Relaxed structures: Pd2Ge

Films of Pd2Ge were cut with (100) or (101) faces. Each has the bulk's composition, and bare surfaces. The in-plane lattice was held at the bulk's, and all atoms relaxed.

Pd2Ge (I4/mmm), relaxed in r2SCAN+rVV10:
{"group": "I4/mmm", "cell": {"a": 3.986, "c": 6.13}, "sites": [["Ge", "2a", 0, 0, 0], ["Pd", "4d", 0, 0.5, 0.25]]}

The (100) surface of Pd2Ge (I4/mmm), 13.9 Å film, relaxed in r2SCAN:
21
Lattice="6.1633 0 0 0 3.9998 0 0 0 24.9154" pbc="T T F"
Ge 3.082 2 6.395
Pd 1.674 0 6.557
Pd 4.49 0 6.557
Ge 0 0 8.391
Pd 1.519 2 8.478
Pd 4.644 2 8.478
Ge 3.082 2 10.447
Pd 1.532 0 10.45
Pd 4.631 0 10.45
Ge 0 0 12.458
Pd 1.541 2 12.458
Pd 4.622 2 12.458
Pd 1.532 0 14.465
Pd 4.631 0 14.465
Ge 3.082 2 14.468
Pd 1.519 2 16.437
Pd 4.644 2 16.437
Ge 0 0 16.524
Pd 1.674 0 18.358
Pd 4.49 0 18.358
Ge 3.082 2 18.52

The (100) surface of Pd2Ge (I4/mmm), 13.9 Å film, relaxed in PBEsol:
21
Lattice="6.1253 0 0 0 3.975 0 0 0 24.9154" pbc="T T F"
Ge 3.063 1.988 6.421
Pd 1.66 0 6.594
Pd 4.465 0 6.594
Ge 0 0 8.422
Pd 1.515 1.988 8.502
Pd 4.611 1.988 8.502
Pd 1.522 0 10.463
Pd 4.603 0 10.463
Ge 3.063 1.988 10.462
Ge 0 0 12.458
Pd 1.531 1.988 12.458
Pd 4.594 1.988 12.458
Pd 1.522 0 14.452
Pd 4.603 0 14.452
Ge 3.063 1.988 14.453
Pd 1.515 1.988 16.414
Pd 4.611 1.988 16.414
Ge 0 0 16.494
Pd 1.66 0 18.321
Pd 4.465 0 18.321
Ge 3.063 1.988 18.495

The (100) surface of Pd2Ge (I4/mmm), 13.9 Å film, relaxed in r2SCAN+rVV10:
21
Lattice="6.1303 0 0 0 3.9865 0 0 0 24.9154" pbc="T T F"
Ge 3.065 1.993 6.401
Pd 1.656 0 6.567
Pd 4.474 0 6.567
Ge 0 0 8.407
Pd 1.516 1.993 8.487
Pd 4.614 1.993 8.487
Pd 1.524 0 10.457
Pd 4.607 0 10.457
Ge 3.065 1.993 10.454
Ge 0 0 12.458
Pd 1.533 1.993 12.458
Pd 4.597 1.993 12.458
Pd 1.524 0 14.459
Pd 4.607 0 14.459
Ge 3.065 1.993 14.461
Pd 1.516 1.993 16.428
Pd 4.614 1.993 16.428
Ge 0 0 16.508
Pd 1.656 0 18.349
Pd 4.474 0 18.349
Ge 3.065 1.993 18.515

The (101) surface of Pd2Ge (I4/mmm), 13.3 Å film, relaxed in r2SCAN:
12
Lattice="3.9998 0 0 -1.9999 3.6737 0 0 0 24.6699" pbc="T T F"
Pd 2 3.159 6.708
Ge 0 1.904 7.25
Pd 2 0.693 8.158
Pd 0 1.911 9.802
Ge 2 0.636 10.656
Pd 2 3.032 11.496
Pd 2 0.468 13.174
Ge 2 2.864 14.014
Pd 0 1.588 14.868
Pd 2 2.807 16.512
Ge 0 1.595 17.42
Pd 2 0.341 17.961

The (101) surface of Pd2Ge (I4/mmm), 13.3 Å film, relaxed in PBEsol:
12
Lattice="3.975 0 0 -1.9875 3.651 0 0 0 24.6699" pbc="T T F"
Pd 1.988 3.137 6.752
Ge 0 1.889 7.274
Pd 1.988 0.685 8.187
Pd 0 1.902 9.816
Ge 1.987 0.634 10.669
Pd 1.988 3.014 11.5
Pd 1.987 0.464 13.17
Ge 1.988 2.844 14.001
Pd 0 1.576 14.854
Pd 1.987 2.793 16.483
Ge 0 1.589 17.396
Pd 1.988 0.341 17.918

The (101) surface of Pd2Ge (I4/mmm), 13.3 Å film, relaxed in r2SCAN+rVV10:
12
Lattice="3.9865 0 0 -1.9932 3.6562 0 0 0 24.6699" pbc="T T F"
Pd 1.993 3.142 6.719
Ge 0 1.894 7.264
Pd 1.993 0.686 8.174
Pd 0 1.901 9.81
Ge 1.993 0.632 10.663
Pd 1.993 3.017 11.499
Pd 1.993 0.466 13.171
Ge 1.993 2.851 14.007
Pd 0 1.582 14.86
Pd 1.993 2.797 16.496
Ge 0 1.589 17.405
Pd 1.993 0.341 17.951
